Computed properties of Co3Pt2Mn (P4/mmm)

This crystal was modelled from Co3Pt2Pd (P4/mmm; itself made from CoPt by substitution) by replacing Pd by Mn.

How was it computed?
We optimised the atoms and lattice with plane-wave PBEsol in VASP, keeping the symmetry. For comparison we relaxed it with the machine-learned potential SevenNet-l3i5.

Computing times, on virtual CPUs of a shared server
Method | k-points | One run
PBEsol (VASP) | 15×15×4 | 2.4 min on 12 CPUs
SevenNet-l3i5 | n/a | 1.3 s on 1 CPU
One run is the wall time to compute the 6-atom cell from scratch, at fixed geometry with those k-points, plus any analysis of its bands, orbitals and charges, which differs between methods.

The density of states is a broadened average over interpolated bands, and can be 20% or more from the value at the Fermi level itself. The formation energy's elemental references include antiferromagnetic fcc Mn. Bulk Co3Pt2Mn was computed with parallel spins. At its relaxed geometry under PBEsol, one antiparallel start ends about 100 meV per magnetic atom higher, and no other order was tried.

What does the calculation predict?
Property | Method and value
Formation energy (eV/atom) | PBEsol gives −0.001, SevenNet-l3i5 gives −0.106
Spin moment per atom (μB) | PBEsol gives 1.12
Volume per atom (Å³) | PBEsol gives 12.13, SevenNet-l3i5 gives 12.54
Bulk modulus (GPa) | SevenNet-l3i5 gives 184
Density of states at E_F (states/eV per atom) | PBEsol gives 1.13

It has no band gap in PBEsol.

What is known of its stability?
At 0 K, SevenNet-l3i5 finds it unstable, with imaginary vibration in a supercell of 24 atoms (down to 84i cm⁻¹).

Where are the atoms?
The crystal is tetragonal (P4/mmm). Its primitive cell in extended XYZ format, in Å:
6
Lattice="1.9074 0 1.9074 1.9074 0 -1.9074 0 10.0019 0" pbc="T T T"
Co 0 0 0
Co 0 3.596 0
Co 0 6.406 0
Mn 1.907 5.001 0
Pt 1.907 1.782 0
Pt 1.907 8.22 0